Magnetic moments of Mn2Mo2O7 (Fdd2)

The starting structure is that of Cu2V2O7 (Fdd2), with Cu replaced by Mn, and V replaced by Mo.

Method
VASP relaxed the atoms and the lattice in PBE+U, with PBE PAW potentials (O, Mn_pv, Mo_pv), a 520 eV cutoff, Gaussian smearing of 0.05 eV, U = 3.9 eV on Mn d, U = 4.38 eV on Mo d and 4×4×4 k-points along the computed cell's own vectors. r2SCAN was run once at that geometry, with no U, from the same starting spins. The spins are collinear and spin–orbit coupling is left out, so no moment has an orbital part. An atom's moment is the part within a sphere round it, so the atoms' moments needn't add up to the cell's. In a test, such moments on V to Ni lay typically 0.2 to 0.4 μB from measured ordered moments. In a test, a search of spin orders like the one below ended with antiparallel spins for three in four known antiferromagnets, and with parallel ones for seven in eight ferromagnets.

Computing times, on virtual CPUs of a shared server
Method | k-points | Work | Runs | Total CPU time
PBE+U (VASP) | 4×4×4 | 1 cell of 22 atoms, relaxed | 10 | 3.9 h
r2SCAN (VASP) | 4×4×4 | 1 cell of 22 atoms, fixed geometry | 1 | 38 min
A total includes any relaxation, mostly from another method's geometry, and further runs for band edges, spin states, other properties or references, whose cells and meshes can differ.

The atoms moved far, or the cell changed much in shape, as it relaxed. So its bonds may not be those of the starting structure. The PBE+U formation energy is against the pure elements, each relaxed by the same method but with no U on Mn or Mo. It includes the fitted corrections of Wang et al. (2021) that the Materials Project uses: −0.687 eV for each O, −1.668 eV for each Mn and −3.202 eV for each Mo. In a test on known compounds, such values lay typically 0.05 eV per atom from measured enthalpies, and over 0.18 in one case of ten. It doesn't show whether the crystal is stable against other compounds.

Structure
The crystal is orthorhombic (Fdd2). Its 22-atom cell in JSON:
{"lattice_angstrom": [[3.9503, 0.0, 3.6783], [3.9503, 0.0, -3.6783], [0.0, 10.6667, 3.6783]], "species": ["O", "O", "O", "O", "O", "O", "O", "O", "O", "O", "O", "O", "O", "O", "Mn", "Mn", "Mn", "Mn", "Mo", "Mo", "Mo", "Mo"], "fractional": [[0.5354, 0.9646, 0.5], [0.2854, 0.7146, 0.0], [0.2483, 0.3719, 0.6997], [0.3279, 0.052, 0.3003], [0.8781, 0.0017, 0.1997], [0.198, 0.9221, 0.8003], [0.7272, 0.9772, 0.7156], [0.7384, 0.5572, 0.2844], [0.6061, 0.0678, 0.9641], [0.8963, 0.4298, 0.0359], [0.1822, 0.6439, 0.4641], [0.8202, 0.3537, 0.5359], [0.6928, 0.5116, 0.7844], [0.2728, 0.5228, 0.2156], [0.0073, 0.6431, 0.649], [0.0059, 0.3438, 0.351], [0.6069, 0.2427, 0.149], [0.9062, 0.2441, 0.851], [0.5766, 0.2215, 0.6373], [0.4158, 0.7861, 0.3627], [0.0285, 0.6734, 0.1373], [0.4639, 0.8342, 0.8627]]}

Spin moments in μB, in the same order of atoms:
PBE+U: 0.02 0.02 0.02 0.02 0.02 0.02 0.01 0.01 0.02 0.02 0.02 0.02 0.01 0.01 4.60 4.60 4.60 4.60 −0.84 −0.84 −0.84 −0.84
r2SCAN: 0.07 0.07 0.01 0.01 0.01 0.01 0.01 0.01 0.01 0.01 0.01 0.01 0.01 0.01 4.48 4.48 4.48 4.48 −0.70 −0.70 −0.70 −0.70

Results
Net spin moment of the 22-atom cell: PBE+U gives 16.00 μB, r2SCAN gives 16.00 μB
Formation energy: PBE+U gives −2.017 eV/atom
Volume: PBE+U gives 14.09 Å³ per atom

In PBE+U the state given has antiparallel spins that don't cancel, and a gap at the computed k-points. Its spins started with sizes of 5 μB on Mn and 1 μB on Mo. The crystal was first relaxed from a start with parallel spins, and two other patterns of signs were then tried at that geometry. The lower lay 6 meV per atom of Mn or Mo below the first state, so it was relaxed in its turn and is the one given. The first had parallel spins, with a net moment of 24.00 μB for this cell. So small a difference leaves the true order open. The relaxation kept the symmetry of the atoms and their starting spins. Any distortions of under 0.02 Å were then averaged out.